Relaxed structures: CeCdCuO4

A uniaxial stress strained CeCdCuO4 along [110]. Positive strain is tensile. The atoms and the rest of the lattice relaxed, so that the only stress is the imposed one.

CeCdCuO4 (I4mm), unstable to distortion according to a learned potential, relaxed in PBEsol (VASP):
{"group": "I4mm", "cell": {"a": 3.859, "c": 11.606}, "sites": [["Cd", "2a", 0, 0, 0.6453], ["Ce", "2a", 0, 0, 0.3507], ["Cu", "2a", 0, 0, 0.0057], ["O", "4b", 0, 0.5, 0.255], ["O", "4b", 0, 0.5, 0.4942]]}

CeCdCuO4 (I4mm), +0.5% uniaxial strain along [110], relaxed in r2SCAN (VASP):
{"group": "Fmm2", "cell": {"a": 5.471, "b": 5.508, "c": 11.675}, "sites": [["Cd", "4a", 0, 0, 0.6451], ["Ce", "4a", 0, 0, 0.3491], ["Cu", "4a", 0, 0, 0.0056], ["O", "8b", 0.25, 0.25, 0.255], ["O", "8b", 0.25, 0.25, 0.4951]]}

CeCdCuO4 (I4mm), +0.5% uniaxial strain along [110], relaxed in PBEsol (VASP):
{"group": "Fmm2", "cell": {"a": 5.447, "b": 5.485, "c": 11.595}, "sites": [["Cd", "4a", 0, 0, 0.6455], ["Ce", "4a", 0, 0, 0.3507], ["Cu", "4a", 0, 0, 0.0055], ["O", "8b", 0.25, 0.25, 0.255], ["O", "8b", 0.25, 0.25, 0.4942]]}

CeCdCuO4 (I4mm), +1% uniaxial strain along [110], relaxed in r2SCAN (VASP):
{"group": "Fmm2", "cell": {"a": 5.462, "b": 5.535, "c": 11.663}, "sites": [["Cd", "4a", 0, 0, 0.6452], ["Ce", "4a", 0, 0, 0.349], ["Cu", "4a", 0, 0, 0.0055], ["O", "8b", 0.25, 0.25, 0.255], ["O", "8b", 0.25, 0.25, 0.4951]]}

CeCdCuO4 (I4mm), +1% uniaxial strain along [110], relaxed in PBEsol (VASP):
{"group": "Fmm2", "cell": {"a": 5.437, "b": 5.512, "c": 11.583}, "sites": [["Cd", "4a", 0, 0, 0.6456], ["Ce", "4a", 0, 0, 0.3506], ["Cu", "4a", 0, 0, 0.0054], ["O", "8b", 0.25, 0.25, 0.255], ["O", "8b", 0.25, 0.25, 0.4942]]}

CeCdCuO4 (I4mm), +1.5% uniaxial strain along [110], relaxed in r2SCAN (VASP):
{"group": "Fmm2", "cell": {"a": 5.453, "b": 5.563, "c": 11.652}, "sites": [["Cd", "4a", 0, 0, 0.6453], ["Ce", "4a", 0, 0, 0.3489], ["Cu", "4a", 0, 0, 0.0054], ["O", "8b", 0.25, 0.25, 0.255], ["O", "8b", 0.25, 0.25, 0.4951]]}

CeCdCuO4 (I4mm), +1.5% uniaxial strain along [110], relaxed in PBEsol (VASP):
{"group": "Fmm2", "cell": {"a": 5.427, "b": 5.539, "c": 11.572}, "sites": [["Cd", "4a", 0, 0, 0.6457], ["Ce", "4a", 0, 0, 0.3506], ["Cu", "4a", 0, 0, 0.0053], ["O", "8b", 0.25, 0.25, 0.255], ["O", "8b", 0.25, 0.25, 0.4942]]}

CeCdCuO4 (I4mm), +1.5% uniaxial strain along [110], other dimensions held, relaxed in r2SCAN (VASP):
{"group": "Fmm2", "cell": {"a": 5.48, "b": 5.563, "c": 11.688}, "sites": [["Cd", "4a", 0, 0, 0.6458], ["Ce", "4a", 0, 0, 0.3489], ["Cu", "4a", 0, 0, 0.005], ["O", "8b", 0.25, 0.25, 0.2553], ["O", "8b", 0.25, 0.25, 0.4949]]}

CeCdCuO4 (I4mm), +1.5% uniaxial strain along [110], other dimensions held, relaxed in PBEsol (VASP):
{"group": "Fmm2", "cell": {"a": 5.458, "b": 5.539, "c": 11.606}, "sites": [["Cd", "4a", 0, 0, 0.6463], ["Ce", "4a", 0, 0, 0.3505], ["Cu", "4a", 0, 0, 0.0049], ["O", "8b", 0.25, 0.25, 0.2553], ["O", "8b", 0.25, 0.25, 0.4939]]}
